Relaxed structures: KCrS2

Films of KCrS2 with (11-20) faces were cut to different thicknesses. Each has the bulk's composition, and bare surfaces. Indices refer to the conventional cell of the ordered crystal (P-3m1). The in-plane lattice was held at the bulk's, and all atoms relaxed.

KCrS2 (P-3m1), spin-polarized, relaxed in r2SCAN (VASP):
{"group": "P-3m1", "cell": {"a": 3.629, "c": 7.214}, "sites": [["Cr", "1b", 0, 0, 0.5], ["K", "1a", 0, 0, 0], ["S", "2d", "1/3", "2/3", 0.3233]]}

KCrS2 (P-3m1), spin-polarized, relaxed in PBEsol (GPAW):
{"group": "P-3m1", "cell": {"a": 3.587, "c": 7.106}, "sites": [["Cr", "1b", 0, 0, 0.5], ["K", "1a", 0, 0, 0], ["S", "2d", "1/3", "2/3", 0.3248]]}

The (11-20) surface of KCrS2 (P-3m1), 3.6 Å film, spin-polarized, relaxed in r2SCAN (VASP):
8
Lattice="7.2141 0 0 0 6.2852 0 0 0 14.7937" pbc="T T F"
K 0 3.143 5.971
S 4.824 1.485 6.292
S 2.39 4.8 6.292
Cr 3.607 3.143 7.322
Cr 3.607 0 7.472
S 2.39 1.658 8.502
S 4.824 4.627 8.502
K 0 0 8.823

The (11-20) surface of KCrS2 (P-3m1), 3.6 Å film, spin-polarized, relaxed in PBEsol (GPAW):
8
Lattice="7.1059 0 0 0 6.2133 0 0 0 14.7937" pbc="T T F"
K 0 3.107 6.008
S 4.725 1.472 6.266
S 2.381 4.741 6.266
Cr 3.553 3.107 7.327
Cr 3.553 0 7.466
S 2.381 1.635 8.527
S 4.725 4.579 8.527
K 0 0 8.785

The (11-20) surface of KCrS2 (P-3m1), 5.4 Å film, spin-polarized, relaxed in r2SCAN (VASP):
12
Lattice="7.2141 0 0 0 6.2852 0 0 0 16.5875" pbc="T T F"
K 0 3.143 5.943
S 4.754 1.309 6.499
S 2.46 4.976 6.499
Cr 3.607 3.143 7.09
K 0 0 8.294
Cr 3.607 0 8.294
S 2.114 1.939 8.294
S 5.1 4.346 8.294
Cr 3.607 3.143 9.497
S 4.754 1.309 10.088
S 2.46 4.976 10.088
K 0 3.143 10.644

The (11-20) surface of KCrS2 (P-3m1), 5.4 Å film, spin-polarized, relaxed in PBEsol (GPAW):
12
Lattice="7.1059 0 0 0 6.2133 0 0 0 16.5875" pbc="T T F"
K 0 3.107 5.967
S 4.656 1.287 6.498
S 2.45 4.927 6.498
Cr 3.553 3.107 7.113
K 0 0 8.294
Cr 3.553 0 8.294
S 2.078 1.932 8.294
S 5.028 4.281 8.294
Cr 3.553 3.107 9.474
S 4.656 1.287 10.089
S 2.45 4.927 10.089
K 0 3.107 10.62

The (11-20) surface of KCrS2 (P-3m1), 7.2 Å film, spin-polarized, relaxed in r2SCAN (VASP):
16
Lattice="7.2141 0 0 0 6.2852 0 0 0 18.3812" pbc="T T F"
K 0 3.143 5.93
S 4.798 1.24 6.439
S 2.416 5.046 6.439
Cr 3.607 3.143 6.906
K 0 0 8.026
Cr 3.607 0 8.175
S 2.27 2.04 8.369
S 4.945 4.245 8.369
S 4.945 1.102 10.012
S 2.27 5.183 10.012
Cr 3.607 3.143 10.206
K 0 3.143 10.355
Cr 3.607 0 11.475
S 2.416 1.903 11.943
S 4.798 4.382 11.943
K 0 0 12.451

The (11-20) surface of KCrS2 (P-3m1), 7.2 Å film, spin-polarized, relaxed in PBEsol (GPAW):
16
Lattice="7.1059 0 0 0 6.2133 0 0 0 18.3812" pbc="T T F"
K 0 3.107 5.972
S 4.711 1.219 6.485
S 2.395 4.994 6.485
Cr 3.553 3.107 6.936
K 0 0 8.037
Cr 3.553 0 8.205
S 2.238 2.013 8.383
S 4.868 4.201 8.383
S 4.868 1.094 9.998
S 2.238 5.119 9.998
Cr 3.553 3.107 10.177
K 0 3.107 10.344
Cr 3.553 0 11.445
S 2.395 1.887 11.896
S 4.711 4.326 11.896
K 0 0 12.41
